Relaxed structures: InSiTe3

Sheets with different numbers of (0001) layers were taken from layered InSiTe3, stacked as in the bulk. Indices refer to the conventional cell of the ordered crystal (P-31m). Each sheet stands free in vacuum, and its atoms and in-plane lattice relaxed.

A sheet of InSiTe3 (P-31m), 3 layers, relaxed in HSE06+D3 (VASP):
30
Lattice="7.0482 0 0 -3.5241 6.104 0 0 0 31.0764" pbc="T T F"
Te 2.39 0 6.386
Te -1.195 2.07 6.386
Te 2.329 4.034 6.386
Si 0 0 7.123
In 3.524 2.035 8.273
In 0 4.069 8.273
Si 0 0 9.428
Te 4.657 0 10.161
Te 1.196 2.071 10.161
Te -2.329 4.033 10.161
Te 2.39 0 13.651
Te -1.195 2.07 13.651
Te 2.329 4.034 13.651
Si 0 0 14.386
In 3.524 2.035 15.538
In 0 4.069 15.538
Si 0 0 16.69
Te 4.658 0 17.426
Te 1.195 2.07 17.426
Te -2.329 4.034 17.426
Te 2.391 0 20.915
Te -1.196 2.071 20.915
Te 2.329 4.033 20.915
Si 0 0 21.649
In 3.524 2.035 22.803
In 0 4.069 22.803
Si 0 0 23.954
Te 4.658 0 24.69
Te 1.195 2.07 24.69
Te -2.329 4.034 24.69

A sheet of InSiTe3 (P-31m), 3 layers, relaxed in rev-vdW-DF2 (Quantum ESPRESSO):
30
Lattice="7.1118 0 0 -3.5559 6.159 0 0 0 31.0764" pbc="T T F"
Te 2.417 0 6.499
Te -1.208 2.093 6.499
Te 2.348 4.066 6.499
Si 0 0 7.262
In 3.556 2.053 8.411
In 0 4.106 8.411
Si 0 0 9.589
Te 4.69 0 10.34
Te 1.211 2.097 10.34
Te -2.345 4.062 10.34
Te 2.418 0 13.613
Te -1.209 2.094 13.613
Te 2.347 4.065 13.613
Si 0 0 14.375
In 3.556 2.053 15.538
In 0 4.106 15.538
Si 0 0 16.701
Te 4.694 0 17.464
Te 1.209 2.094 17.464
Te -2.347 4.065 17.464
Te 2.422 0 20.736
Te -1.211 2.097 20.736
Te 2.345 4.062 20.736
Si 0 0 21.487
In 3.556 2.053 22.665
In 0 4.106 22.665
Si 0 0 23.814
Te 4.695 0 24.577
Te 1.208 2.093 24.577
Te -2.348 4.066 24.577

A sheet of InSiTe3 (P-31m), 3 layers, relaxed in r2SCAN+D3(BJ) (VASP):
30
Lattice="7.0743 0 0 -3.5372 6.1265 0 0 0 31.0764" pbc="T T F"
Te 2.393 0 6.455
Te -1.197 2.073 6.455
Te 2.34 4.054 6.455
Si 0 0 7.202
In 3.537 2.042 8.345
In 0 4.084 8.345
Si 0 0 9.511
Te 4.676 0 10.244
Te 1.199 2.077 10.244
Te -2.338 4.05 10.244
Te 2.395 0 13.643
Te -1.198 2.074 13.643
Te 2.34 4.052 13.643
Si 0 0 14.384
In 3.537 2.042 15.538
In 0 4.084 15.538
Si 0 0 16.692
Te 4.679 0 17.434
Te 1.198 2.074 17.434
Te -2.34 4.052 17.434
Te 2.398 0 20.832
Te -1.199 2.077 20.832
Te 2.338 4.05 20.832
Si 0 0 21.566
In 3.537 2.042 22.732
In 0 4.084 22.732
Si 0 0 23.874
Te 4.681 0 24.622
Te 1.197 2.073 24.622
Te -2.34 4.054 24.622
